Relaxed structures: IrCo3GeSi3

Hydrostatic pressure was applied to IrCo3GeSi3. The atoms and the lattice relaxed at each pressure.

IrCo3GeSi3 (R3), at 1.5 GPa, relaxed in PBEsol (VASP):
{"group": "R3", "cell": {"a": 6.365, "c": 7.9}, "sites": [["Co", "9b", 0.0267, 0.7663, 0.6145], ["Ge", "3a", 0, 0, 0.8328], ["Ir", "3a", 0, 0, 0.1463], ["Si", "9b", 0.1065, 0.4052, 0.0591]]}

IrCo3GeSi3 (R3), at 3 GPa, relaxed in PBEsol (VASP):
{"group": "R3", "cell": {"a": 6.351, "c": 7.886}, "sites": [["Co", "9b", 0.0271, 0.7664, 0.6144], ["Ge", "3a", 0, 0, 0.8329], ["Ir", "3a", 0, 0, 0.1465], ["Si", "9b", 0.1063, 0.4052, 0.0591]]}

IrCo3GeSi3 (R3), at 4.5 GPa, relaxed in PBEsol (VASP):
{"group": "R3", "cell": {"a": 6.338, "c": 7.873}, "sites": [["Co", "9b", 0.0275, 0.7666, 0.6144], ["Ge", "3a", 0, 0, 0.833], ["Ir", "3a", 0, 0, 0.1466], ["Si", "9b", 0.1061, 0.4052, 0.0591]]}

IrCo3GeSi3 (R3), at 6 GPa, relaxed in PBEsol (VASP):
{"group": "R3", "cell": {"a": 6.325, "c": 7.859}, "sites": [["Co", "9b", 0.0279, 0.7667, 0.6143], ["Ge", "3a", 0, 0, 0.833], ["Ir", "3a", 0, 0, 0.1468], ["Si", "9b", 0.106, 0.4052, 0.0591]]}
